Relaxed structures: Cs3RbBr4

In Cs3RbBr4, one Br atom in 16 was replaced by Se or I. All runs used one cell of 32 atoms, in which the atoms and the lattice relaxed.

Cs3RbBr4 (Im-3m), relaxed in r2SCAN (VASP):
{"group": "Im-3m", "cell": {"a": 8.567}, "sites": [["Br", "8c", 0.25, 0.25, 0.25], ["Cs", "6b", 0, 0, 0.5], ["Rb", "2a", 0, 0, 0]]}

Se substituting for Br in Cs3RbBr4 (Im-3m), 1 in 16, spin-polarized, relaxed in r2SCAN (VASP):
{"group": "R-3m", "cell": {"a": 12.134, "c": 29.666}, "sites": [["Br", "3b", 0, 0, 0.5], ["Br", "6c", 0, 0, 0.2498], ["Br", "9d", 0, 0.5, 0.5], ["Br", "9e", 0, 0.5, 0], ["Br", "18h", 0.0007, 0.5004, 0.2503], ["Cs", "18h", 0, 0.5, 0.1251], ["Cs", "18h", 0.0015, 0.5008, 0.3755], ["Rb", "6c", 0, 0, 0.1247], ["Rb", "6c", 0, 0, 0.375], ["Se", "3a", 0, 0, 0]]}

Se substituting for Br in Cs3RbBr4 (Im-3m), 1 in 16, spin-polarized, relaxed in PBEsol (VASP):
{"group": "R-3m", "cell": {"a": 11.923, "c": 29.149}, "sites": [["Br", "3b", 0, 0, 0.5], ["Br", "6c", 0, 0, 0.2501], ["Br", "9d", 0, 0.5, 0.5], ["Br", "9e", 0, 0.5, 0], ["Br", "18h", 0.0003, 0.5002, 0.2503], ["Cs", "18h", 0.0002, 0.5001, 0.8749], ["Cs", "18h", 0.001, 0.5005, 0.3754], ["Rb", "6c", 0, 0, 0.1243], ["Rb", "6c", 0, 0, 0.3749], ["Se", "3a", 0, 0, 0]]}

I substituting for Br in Cs3RbBr4 (Im-3m), 1 in 16, relaxed in r2SCAN (VASP):
{"group": "R-3m", "cell": {"a": 12.19, "c": 29.755}, "sites": [["Br", "3b", 0, 0, 0.5], ["Br", "6c", 0, 0, 0.249], ["Br", "9d", 0, 0.5, 0.5], ["Br", "9e", 0, 0.5, 0], ["Br", "18h", 0.0028, 0.5014, 0.2499], ["Cs", "18h", 0.0015, 0.5007, 0.1253], ["Cs", "18h", 0.0071, 0.5036, 0.3758], ["I", "3a", 0, 0, 0], ["Rb", "6c", 0, 0, 0.1272], ["Rb", "6c", 0, 0, 0.3762]]}

I substituting for Br in Cs3RbBr4 (Im-3m), 1 in 16, relaxed in PBEsol (VASP):
{"group": "R-3m", "cell": {"a": 11.984, "c": 29.236}, "sites": [["Br", "3b", 0, 0, 0.5], ["Br", "6c", 0, 0, 0.249], ["Br", "9d", 0, 0.5, 0.5], ["Br", "9e", 0, 0.5, 0], ["Br", "18h", 0.0025, 0.5012, 0.25], ["Cs", "18h", 0.0015, 0.5008, 0.1253], ["Cs", "18h", 0.0069, 0.5035, 0.3758], ["I", "3a", 0, 0, 0], ["Rb", "6c", 0, 0, 0.1272], ["Rb", "6c", 0, 0, 0.3762]]}
